Relaxed structures: Hf2Si2PCl

In Hf2Si2PCl, every Cl atom was replaced by Br or I. Each began in the structure of Hf2Si2PCl, and the atoms and the lattice relaxed within its symmetry.

Hf2Si2PI (P4mm), relaxed in PBE:
{"group": "P4mm", "cell": {"a": 3.583, "c": 9.368}, "sites": [["Hf", "1a", 0, 0, 0.7897], ["Hf", "1b", 0.5, 0.5, 0.2405], ["I", "1b", 0.5, 0.5, 0.622], ["P", "1a", 0, 0, 0.3304], ["Si", "2c", 0, 0.5, 0.0087]]}

Hf2Si2PBr (P4mm), held on the lattice of Hf2Si2PCl, relaxed in PBE:
{"group": "P4mm", "cell": {"a": 3.579, "c": 8.055}, "sites": [["Br", "1b", 0.5, 0.5, 0.6134], ["Hf", "1a", 0, 0, 0.7454], ["Hf", "1b", 0.5, 0.5, 0.263], ["P", "1a", 0, 0, 0.376], ["Si", "2c", 0, 0.5, 0.0011]]}
